Computed properties of Sn2ZrTiO6 (Amm2)

This crystal was modelled from Pb2ZrTiO6 (Amm2; itself made from PbTiO3 by substitution) by replacing Pb by Sn.

How was it computed?
We optimised the atoms and lattice with plane-wave PBE in VASP, keeping the symmetry. We then ran G0W0@PBE (VASP) on the result. For comparison we relaxed it with the machine-learned potential SevenNet-l3i5.

Computing times, on virtual CPUs of a shared server
Method | k-points | One run
PBE (VASP) | 7×4×4 | 3 min on 1 CPU
rSCAN (VASP) | 7×4×4 | 3.2 min on 2 CPUs
HSE06 (VASP) | 4×3×3 | 3.8 min on 8 CPUs
G0W0@PBE (VASP) | 3×2×2 | 9.2 min on 16 CPUs
SevenNet-l3i5 | n/a | under 1 s on 1 CPU
One run is the wall time to compute the 10-atom cell from scratch, at fixed geometry with those k-points, plus any analysis of its bands, orbitals and charges, which differs between methods.

A machine-learned potential finds that this structure, once disturbed, distorts and gains at least 15 meV per atom. The G0W0@PBE gap is rough, as its k-mesh is coarse.

Where are the atoms?
The crystal is orthorhombic (Amm2). Its primitive cell in POSCAR format:
Sn2ZrTiO6
1.0
-3.9342 0 0
0 -3.9413 4.6936
0 3.9413 4.6936
O Ti Zr Sn
6 1 1 2
Direct
0.5 0.727 0.2442
0 0.4881 0.4881
0.5 0.7308 0.7308
0.5 0.2442 0.727
0 0.9788 0.9788
0.5 0.2516 0.2516
0.5 0.5481 0.5481
0.5 0.0475 0.0475
0 0.5701 0.1039
0 0.1039 0.5701

What is known of its stability?
At 0 K, PBE finds it unstable, with imaginary vibration at the zone centre (down to 75i cm⁻¹).

What does the calculation predict?
Property | Method and value
Band gap (eV) | PBE gives 1.53, G0W0@PBE gives 2.28
Formation energy (eV/atom) | PBE gives −2.368, SevenNet-l3i5 gives −2.318
Volume per atom (Å³) | PBE gives 14.56, SevenNet-l3i5 gives 14.56
Harmonic-mean electron mass (m_e) | PBE gives 0.329
Mean electronic permittivity | PBE gives 6.11

In PBE the gap is direct; the valence edge is mainly O p and Sn s; the conduction edge is mainly Sn p.